Relaxed structures from a DFT study of F on O's site in GeO2 (P42/mnm)

They can include metastable forms, forms that only their symmetry keeps from distorting, and reference structures, such as a clean host or a free molecule. Many lattices were held, and may come from another functional.

A supercell with the defect (1 F, 24 Ge and 47 O atoms, charge +1), relaxed in r2SCAN:
72
Lattice="-8.8416 0 0 0 -8.8416 0 -4.4208 -4.4208 8.6625" pbc="T T T"
F -7.496 -7.496 0
O -3.072 -7.493 0
O -5.795 -5.795 0
O -1.355 -5.769 0
Ge -4.414 -4.414 0
Ge -0.001 -4.423 0
O -7.493 -3.071 0
O -3.079 -3.079 0
O -5.769 -1.355 0
O -1.398 -1.397 0
Ge -0.115 -0.115 0
Ge -4.423 -0.001 0
O -5.306 -7.97 1.435
O -0.84 -7.977 1.419
Ge -2.216 -6.626 1.442
O -7.971 -5.306 1.435
O -3.578 -5.286 1.445
O -5.286 -3.577 1.445
O -0.857 -3.572 1.444
Ge -6.627 -2.216 1.442
O -3.572 -0.856 1.444
O -7.977 -0.84 1.419
Ge -6.557 -6.557 1.519
Ge -2.233 -2.232 1.453
O -10.191 -10.191 2.867
O -5.775 -10.192 2.882
Ge -8.83 -8.83 2.878
Ge -4.426 -8.841 2.889
O -7.47 -7.47 2.878
O -3.073 -7.49 2.883
O -10.193 -5.775 2.882
O -5.745 -5.744 2.936
Ge -8.841 -4.426 2.889
Ge -4.404 -4.404 2.902
O -7.49 -3.072 2.883
O -3.071 -3.071 2.889
O -7.97 -9.688 4.317
O -3.56 -9.702 4.329
O -9.688 -7.969 4.317
O -5.282 -7.981 4.334
Ge -2.211 -6.631 4.331
O -7.981 -5.281 4.334
O -3.549 -5.267 4.345
O -9.703 -3.56 4.329
O -5.267 -3.549 4.345
Ge -6.632 -2.21 4.331
Ge -2.204 -2.204 4.31
Ge -6.625 -6.625 4.353
O -10.165 -10.165 5.727
O -5.772 -10.196 5.78
Ge -8.826 -8.825 5.761
Ge -4.42 -8.847 5.773
O -7.492 -7.491 5.774
O -3.069 -7.493 5.779
O -10.196 -5.772 5.78
O -5.77 -5.77 5.795
Ge -8.847 -4.42 5.773
Ge -4.409 -4.409 5.785
O -7.493 -3.069 5.779
O -3.049 -3.049 5.784
Ge -10.979 -10.979 7.143
O -9.728 -12.392 7.228
O -5.261 -12.398 7.244
Ge -6.636 -11.047 7.22
O -12.392 -9.727 7.228
O -7.998 -9.707 7.217
O -9.707 -7.998 7.217
O -5.277 -7.992 7.218
Ge -6.653 -6.653 7.209
Ge -11.047 -6.636 7.22
O -12.398 -5.261 7.244
O -7.993 -5.277 7.218

A supercell with the defect (1 F, 64 Ge and 127 O atoms, charge +1), relaxed in r2SCAN:
192
Lattice="-8.8416 -8.8416 0 8.8416 -8.8416 0 0 -8.8416 11.55" pbc="T T T"
O -1.344 -14.613 0
Ge 0.003 -13.261 0
O -3.067 -11.909 0
O 1.357 -11.923 0
O -5.772 -10.186 0
O -1.354 -10.195 0
O 3.07 -10.202 0
Ge -4.419 -8.838 0
Ge 0 -8.841 0
Ge 4.416 -8.846 0
F -7.497 -7.497 0
O -3.081 -7.485 0
O 1.351 -7.491 0
O 5.781 -7.499 0
O -5.796 -5.796 0
O -1.361 -5.771 0
O 3.07 -5.772 0
Ge -4.413 -4.413 0
Ge -0.005 -4.426 0
Ge 4.421 -4.421 0
O -3.081 -3.081 0
O 1.343 -3.061 0
O -1.399 -1.398 0
Ge -0.117 -0.118 0
O -0.838 -16.82 1.42
Ge -2.214 -15.467 1.441
O 0.872 -14.151 1.436
O -3.56 -14.12 1.441
O -5.278 -12.401 1.441
O -0.848 -12.413 1.445
O 3.555 -12.42 1.446
Ge -6.625 -11.056 1.441
Ge -2.21 -11.051 1.443
Ge 2.208 -11.053 1.445
O -7.979 -9.68 1.42
O -3.571 -9.69 1.445
O 0.857 -9.704 1.442
O 5.278 -9.71 1.443
O -5.309 -7.969 1.436
O -0.863 -7.985 1.442
O 3.565 -7.985 1.442
Ge -2.211 -6.634 1.445
Ge 2.21 -6.631 1.44
O -3.578 -5.287 1.447
O 0.857 -5.277 1.442
O -0.868 -3.564 1.443
Ge 2.284 -15.399 1.524
Ge 6.607 -11.077 1.461
Ge 0.007 -17.677 2.885
O -3.059 -16.337 2.881
O 1.368 -16.316 2.882
O -1.341 -14.622 2.881
O 3.094 -14.589 2.941
Ge -4.42 -13.261 2.884
Ge 0.001 -13.266 2.893
Ge 4.439 -13.244 2.904
O -7.496 -11.901 2.881
O -3.068 -11.91 2.881
O 1.356 -11.922 2.887
O 5.773 -11.911 2.901
O -5.78 -10.183 2.881
O -1.352 -10.194 2.883
O 3.071 -10.199 2.887
O 7.492 -10.191 2.878
Ge -4.424 -8.841 2.893
Ge 0 -8.841 2.886
Ge 4.421 -8.843 2.886
O -3.081 -7.486 2.887
O 1.352 -7.49 2.881
O -1.357 -5.771 2.887
O 3.071 -5.77 2.879
Ge -0.001 -4.421 2.886
O 0.863 -18.533 4.325
O -0.85 -16.82 4.325
O 3.559 -16.821 4.336
Ge -2.208 -15.473 4.33
O -3.557 -14.119 4.324
O 0.862 -14.124 4.336
O 5.288 -14.114 4.342
O -5.278 -12.399 4.324
O -0.858 -12.405 4.331
O 3.569 -12.395 4.342
O 7.983 -12.399 4.329
Ge -2.21 -11.051 4.327
Ge 2.211 -11.052 4.334
Ge -6.631 -11.05 4.33
Ge 6.642 -11.041 4.341
O -3.564 -9.699 4.331
O 0.858 -9.702 4.328
O 5.284 -9.701 4.329
O -0.861 -7.983 4.328
O 3.565 -7.982 4.326
Ge -2.21 -6.631 4.334
Ge 2.213 -6.629 4.317
O 0.859 -5.277 4.326
Ge 2.207 -15.476 4.365
O -1.347 -19.03 5.78
O 3.068 -19.03 5.773
Ge 0 -17.683 5.778
O -3.067 -16.333 5.772
O 1.35 -16.333 5.79
O -5.77 -14.611 5.76
O -1.347 -14.616 5.773
O 3.072 -14.611 5.79
Ge -4.416 -13.257 5.766
Ge -0.001 -13.261 5.779
Ge 4.426 -13.257 5.784
O -7.491 -11.909 5.772
O -3.064 -11.906 5.771
O 1.351 -11.909 5.778
O 5.778 -11.905 5.779
O -1.347 -10.188 5.77
O 3.067 -10.189 5.777
Ge -4.419 -8.842 5.779
Ge 0 -8.841 5.772
Ge 4.422 -8.842 5.772
O -3.067 -7.491 5.778
O 1.35 -7.492 5.76
O -1.347 -5.774 5.777
Ge -0.001 -4.419 5.771
O -0.858 -21.247 7.219
Ge -2.21 -19.893 7.223
Ge 2.211 -19.893 7.216
O -3.564 -18.541 7.219
O 0.858 -18.544 7.222
O -5.283 -16.821 7.214
O -0.86 -16.825 7.222
O 3.565 -16.824 7.224
Ge -6.635 -15.476 7.185
Ge -2.21 -15.473 7.216
Ge 2.213 -15.47 7.233
Ge 6.634 -15.473 7.221
O -7.98 -14.124 7.214
O -3.553 -14.115 7.208
O 0.859 -14.118 7.224
O 5.284 -14.119 7.226
O -5.273 -12.395 7.208
O -0.859 -12.399 7.221
O 3.564 -12.399 7.226
Ge -2.2 -11.041 7.209
Ge 2.211 -11.05 7.221
O -3.558 -9.701 7.221
O 0.863 -9.691 7.225
O -0.85 -7.978 7.225
O -5.748 -14.589 8.609
Ge -4.403 -13.245 8.646
O -3.069 -11.911 8.649
Ge 0.001 -22.107 8.657
O -3.068 -20.751 8.669
O 1.356 -20.764 8.663
O -1.352 -19.035 8.667
O 3.071 -19.04 8.663
Ge -4.424 -17.682 8.657
Ge 0 -17.683 8.664
Ge 4.421 -17.684 8.664
O -7.474 -16.316 8.668
O -3.081 -16.327 8.663
O 1.352 -16.332 8.669
O 5.783 -16.337 8.669
O -1.357 -14.612 8.664
O 3.071 -14.612 8.671
O 7.5 -14.621 8.669
Ge -0.001 -13.262 8.664
Ge 4.422 -13.261 8.666
O 1.346 -11.9 8.669
O -1.349 -10.191 8.672
O 3.062 -10.183 8.669
Ge 0.007 -8.835 8.665
Ge -6.558 -15.399 10.026
O 0.872 -22.992 10.114
O -0.848 -21.255 10.105
O 3.555 -21.261 10.104
Ge -2.21 -19.893 10.107
Ge 2.208 -19.894 10.105
O 5.278 -18.551 10.107
O -3.571 -18.531 10.105
O 0.857 -18.546 10.108
O -5.309 -16.811 10.114
O -0.863 -16.826 10.108
O 3.565 -16.827 10.108
O 8.003 -16.82 10.13
Ge -2.211 -15.475 10.105
Ge 2.211 -15.473 10.11
Ge 6.627 -15.467 10.109
O -3.578 -14.129 10.104
O 0.857 -14.119 10.108
O 5.282 -14.12 10.109
O -0.868 -12.405 10.107
O 3.564 -12.401 10.109
Ge -2.235 -11.077 10.089
Ge 2.216 -11.056 10.109
O 0.863 -9.68 10.13

A supercell with the defect (1 F, 24 Ge and 47 O atoms, charge +1), relaxed in HSE06:
72
Lattice="-8.834 0 0 0 -8.834 0 -4.417 -4.417 8.6365" pbc="T T T"
F -7.488 -7.488 0
O -3.067 -7.485 0
O -5.791 -5.791 0
O -1.353 -5.766 0
Ge -4.408 -4.408 0
Ge 0.001 -4.419 0
O -7.484 -3.067 0
O -3.074 -3.074 0
O -5.765 -1.353 0
O -1.397 -1.397 0
Ge -0.117 -0.117 0
Ge -4.419 0 0
O -5.299 -7.963 1.431
O -0.839 -7.973 1.415
Ge -2.213 -6.62 1.438
O -7.963 -5.299 1.431
O -3.574 -5.279 1.441
O -5.279 -3.574 1.441
O -0.854 -3.57 1.44
Ge -6.62 -2.213 1.438
Ge -2.23 -2.23 1.45
O -3.569 -0.854 1.44
O -7.973 -0.839 1.414
Ge -6.55 -6.551 1.515
O -10.183 -10.183 2.859
O -5.771 -10.184 2.874
Ge -8.822 -8.822 2.869
Ge -4.421 -8.833 2.881
O -7.461 -7.461 2.868
O -3.068 -7.481 2.875
O -10.184 -5.771 2.874
O -5.739 -5.739 2.927
Ge -8.832 -4.422 2.881
Ge -4.399 -4.4 2.894
O -7.481 -3.068 2.875
O -3.066 -3.067 2.88
O -7.963 -9.677 4.304
O -3.557 -9.692 4.316
O -9.677 -7.963 4.304
O -5.275 -7.975 4.321
Ge -11.042 -6.625 4.318
Ge -6.619 -6.619 4.339
O -7.975 -5.275 4.321
O -3.546 -5.26 4.333
O -9.692 -3.558 4.316
O -5.26 -3.546 4.333
Ge -6.625 -2.208 4.318
Ge -2.202 -2.202 4.297
O -10.156 -10.157 5.71
Ge -8.817 -8.817 5.743
O -5.767 -10.188 5.763
Ge -4.415 -8.839 5.756
O -7.483 -7.483 5.756
O -3.064 -7.485 5.762
O -10.188 -5.767 5.763
O -5.766 -5.766 5.778
Ge -8.839 -4.416 5.756
Ge -4.405 -4.405 5.768
O -7.485 -3.064 5.762
O -3.044 -3.044 5.768
Ge -10.968 -10.968 7.121
O -9.716 -12.38 7.206
O -5.256 -12.39 7.222
Ge -6.63 -11.037 7.199
O -12.38 -9.716 7.205
O -7.991 -9.696 7.196
O -9.696 -7.991 7.196
O -5.27 -7.987 7.197
Ge -11.037 -6.63 7.199
Ge -6.647 -6.647 7.186
O -12.39 -5.256 7.222
O -7.987 -5.271 7.196

A supercell with the defect (1 F, 24 Ge and 47 O atoms, charge +1), relaxed in PBEsol:
72
Lattice="-8.8986 0 0 0 -8.8986 0 -4.4493 -4.4493 8.7285" pbc="T T T"
F -7.543 -7.543 0
O -3.089 -7.54 0
O -5.832 -5.833 0
O -1.365 -5.806 0
Ge 0 -4.45 0
Ge -4.441 -4.441 0
O -7.54 -3.089 0
O -3.096 -3.096 0
O -5.806 -1.365 0
O -1.407 -1.407 0
Ge -0.114 -0.114 0
Ge -4.45 0 0
O -5.338 -8.024 1.446
O -0.843 -8.028 1.43
O -8.024 -5.339 1.446
O -8.028 -0.843 1.43
Ge -2.229 -6.668 1.453
Ge -6.599 -6.599 1.531
O -3.603 -5.319 1.456
O -5.319 -3.602 1.456
O -0.86 -3.595 1.456
Ge -6.668 -2.23 1.453
Ge -2.246 -2.246 1.465
O -3.595 -0.859 1.456
O -10.257 -10.257 2.889
O -5.813 -10.26 2.904
Ge -8.886 -8.886 2.899
Ge -4.454 -8.897 2.912
O -7.516 -7.515 2.9
O -3.09 -7.536 2.905
O -10.26 -5.813 2.904
Ge -8.897 -4.455 2.912
Ge -4.432 -4.432 2.924
O -7.536 -3.09 2.905
O -3.088 -3.089 2.911
O -5.782 -5.782 2.959
Ge -2.218 -2.218 4.343
O -3.584 -9.763 4.361
O -8.021 -9.747 4.35
O -9.747 -8.021 4.35
O -5.314 -8.033 4.367
Ge -6.667 -6.667 4.386
Ge -2.224 -6.674 4.364
O -8.033 -5.314 4.367
O -3.572 -5.298 4.378
O -9.763 -3.584 4.361
O -5.298 -3.572 4.378
Ge -6.674 -2.224 4.364
O -5.81 -10.262 5.824
O -10.231 -10.231 5.77
Ge -8.881 -8.881 5.805
Ge -4.448 -8.904 5.817
O -7.538 -7.537 5.818
O -3.087 -7.54 5.823
O -10.262 -5.81 5.824
O -5.808 -5.808 5.839
Ge -8.904 -4.448 5.817
Ge -4.437 -4.437 5.829
O -7.539 -3.087 5.823
O -3.066 -3.066 5.828
Ge -11.049 -11.048 7.198
O -9.788 -12.473 7.283
O -5.292 -12.477 7.299
Ge -6.679 -11.118 7.276
O -12.473 -9.787 7.283
O -8.051 -9.768 7.272
O -9.769 -8.052 7.272
O -5.308 -8.044 7.273
Ge -11.118 -6.679 7.276
Ge -6.695 -6.695 7.264
O -12.477 -5.292 7.299
O -8.044 -5.309 7.273
